Relaxed structures: Mn2RuSi

One point defect at a time was put into Mn2RuSi: Si vacancy; Ru-on-Mn antisite (next to 4 Mn and 4 Si); Mn vacancy (next to 4 Mn and 4 Ru). The perfect cell has 32 atoms. Its lattice was held, and the atoms relaxed.

Mn2RuSi (F-43m), spin-polarized, relaxed in PBE (VASP) (doubtful):
{"group": "F-43m", "cell": {"a": 5.783}, "sites": [["Mn", "4a", 0, 0, 0], ["Mn", "4d", 0.25, 0.25, 0.75], ["Ru", "4b", 0, 0, 0.5], ["Si", "4c", 0.25, 0.25, 0.25]]}

A neutral Si vacancy in Mn2RuSi (F-43m), 32-atom cell, spin-polarized, relaxed in PBE (VASP) (doubtful):
{"group": "F-43m", "cell": {"a": 11.567}, "sites": [["Mn", "4c", 0.25, 0.25, 0.25], ["Mn", "4d", 0.25, 0.25, 0.75], ["Mn", "16e", 0.1227, 0.1227, 0.1227], ["Mn", "16e", 0.1244, 0.1244, 0.6244], ["Mn", "24f", 0, 0, 0.247], ["Ru", "16e", 0.1246, 0.1246, 0.3754], ["Ru", "16e", 0.1251, 0.1251, 0.8749], ["Si", "4b", 0, 0, 0.5], ["Si", "24g", 0.0012, 0.25, 0.75]]}

A neutral Ru-on-Mn antisite (next to 4 Mn and 4 Si) in Mn2RuSi (F-43m), 32-atom cell, spin-polarized, relaxed in PBE (VASP) (doubtful):
{"group": "F-43m", "cell": {"a": 11.567}, "sites": [["Mn", "4b", 0, 0, 0.5], ["Mn", "16e", 0.1249, 0.1249, 0.6249], ["Mn", "16e", 0.127, 0.127, 0.127], ["Mn", "24g", 0.0001, 0.25, 0.25], ["Ru", "4a", 0, 0, 0], ["Ru", "4c", 0.25, 0.25, 0.25], ["Ru", "4d", 0.25, 0.25, 0.75], ["Ru", "24f", 0, 0, 0.2506], ["Si", "16e", 0.1242, 0.1242, 0.3758], ["Si", "16e", 0.1262, 0.1262, 0.8738]]}

A neutral Mn vacancy (next to 4 Mn and 4 Ru) in Mn2RuSi (F-43m), 32-atom cell, spin-polarized, relaxed in PBE (VASP) (doubtful):
{"group": "F-43m", "cell": {"a": 11.567}, "sites": [["Mn", "4c", 0.25, 0.25, 0.25], ["Mn", "16e", 0.1268, 0.1268, 0.1268], ["Mn", "16e", 0.1295, 0.1295, 0.6295], ["Mn", "24f", 0, 0, 0.2502], ["Ru", "16e", 0.1232, 0.1232, 0.8768], ["Ru", "16e", 0.1242, 0.1242, 0.3758], ["Si", "4a", 0, 0, 0], ["Si", "4b", 0, 0, 0.5], ["Si", "24g", 0.0027, 0.25, 0.75]]}
